Relaxed structures: PbBi

The crystal structure of PbBi was changed from P4/mmm to P-6m2, CsCl type or CuPt type. The composition was held, and the atoms and the lattice relaxed within each structure's symmetry.

PbBi (P-6m2), unstable to distortion according to a learned potential, relaxed in PBE:
{"group": "P-6m2", "cell": {"a": 3.49, "c": 6.046}, "sites": [["Bi", "1b", 0, 0, 0.5], ["Pb", "1e", "2/3", "1/3", 0]]}

PbBi (Pm-3m), unstable to distortion according to a learned potential, relaxed in PBE:
{"group": "Pm-3m", "cell": {"a": 3.999}, "sites": [["Bi", "1a", 0, 0, 0], ["Pb", "1b", 0.5, 0.5, 0.5]]}

PbBi (R-3m), unstable to distortion according to a learned potential, relaxed in PBE:
{"group": "R-3m", "cell": {"a": 3.555, "c": 17.621}, "sites": [["Bi", "3a", 0, 0, 0], ["Pb", "3b", 0, 0, 0.5]]}
